Computed properties of La2Sn2Te (R-3m)

This crystal was built from La2Ge2Te (C2/m) by replacing Ge by Sn.

The geometry is from PBEsol (420 eV cutoff) under symmetry constraints. Values from the hybrid HSE06 follow a separate relaxation.

Computing times, on virtual CPUs of a shared Intel Xeon server
Method | k-points | One run
PBEsol | 10×10×10 | 81 s on 1 CPU
r2SCAN | 10×10×10 | 1.7 min on 1 CPU
HSEsol+SOC | 8×8×8 | 8.4 min on 16 CPUs
HSE06 | 8×8×8 | 73 s on 8 CPUs
One run is the wall time to compute the 5-atom cell from scratch, at fixed geometry with those k-points, plus any analysis of its bands, orbitals and charges, which differs between methods.

A machine-learned potential finds that this structure, once disturbed, distorts and gains at least 5 meV per atom. PBEsol: This metal's shear constants change too much with the k-mesh or smearing to give. The plasma energy is the unscreened one, from the bands' slopes on the Fermi surface, which was sampled on a fine grid of its own, and not on the k-mesh. It is not the plasmon's energy, which is shifted by transitions between bands. Among metals that have been measured, Drude fits to optical data mostly come within 10% of such values for simple and noble metals. They are up to about 40% lower for transition metals and their compounds, and lower still for strongly correlated ones. The mean over directions is a root mean square, and can be far from the value in any one direction: here the values in the basal plane and along c differ by a factor of up to 2.0. The product ρλ of resistivity and mean free path follows from the Fermi surface alone, which was sampled on a fine grid of its own, and not on the k-mesh. It assumes one mean free path λ for all electrons, and gives neither ρ nor λ by itself. The smaller it is, the less resistivity a thin film's or wire's surfaces add. As a guide to real films it is rough: among metals that have been measured, fits to resistivity against thickness match it for some, and are larger for most, at times tenfold. The mean over directions is a harmonic one, and can be far from the value in any one direction: here the values in the basal plane and along c differ by a factor of up to 3.6. HSE06 tends to make a metal's bands too wide and its moments too large, so a GGA is often nearer to measurement.

The crystal is trigonal, R-3m (No. 166, hexagonal axes), with a = 4.762 Å, c = 23.585 Å. Its sites are Sn 6c (0, 0, 0.1783); Te 3a (0, 0, 0); La 6c (0, 0, 0.4104).

Formation energy (eV/atom): PBEsol gives −0.982, HSE06 gives −1.087
Volume per atom (Å³): PBEsol gives 30.87, HSE06 gives 32.15
Drude plasma energy (mean over directions), in eV: PBEsol gives 3.51
Resistivity times mean free path, ρλ (mean over directions), in 10⁻¹⁶ Ω m²: PBEsol gives 24.2

It has no band gap in PBEsol, and the states at the Fermi level are mainly La d and Sn p. It has none in HSEsol+SOC or HSE06 either.

At 0 K, PBEsol finds no imaginary vibration at the zone centre, though the machine-learned potential PET-OMat-S finds almost no stiffness against one strain.